Crystal record: Hg2CN2 (I4/mmm)

This crystal was derived from Li2CN2 (I4/mmm) by replacing Li by Hg.

Method
PBE: plane-wave DFT (VASP), gave the structure
PET-OMat-S: machine-learned potential, relaxed for itself

Computing times, on virtual CPUs of a shared server
Method | k-points | One run
PBE (VASP) | 9×9×9 | 70 s on 1 CPU
PET-OMat-S | n/a | under 1 s on 1 CPU
One run is the wall time to compute the 5-atom cell from scratch, at fixed geometry with those k-points, plus any analysis of its bands, orbitals and charges, which differs between methods.

A machine-learned potential finds that this structure, once disturbed, distorts and gains at least 189 meV per atom. The formation energy's elemental references include diamond-cubic C.

Structure
The crystal is tetragonal (I4/mmm). Its primitive cell in fractional coordinates:
a, b, c = 4.42, 4.42, 6.431 Å; α, β, γ = 110.1°, 110.1°, 90°
Hg 0.25 0.75 0.5
Hg 0.75 0.25 0.5
C 0 0 0
N 0.8896 0.8896 0.7792
N 0.1104 0.1104 0.2208

Stability
At 0 K, PBE finds a vibration that is very soft or unstable. In PBE it is unstable against its elements.

Properties
Method | Formation energy (eV/atom) | Volume per atom (Å³) | Highest TO phonon at Γ (cm⁻¹)
PBE | 0.587 | 21.96 | 1808
PET-OMat-S | 0.573 | 22.17 | 1832

It has no band gap in PBE.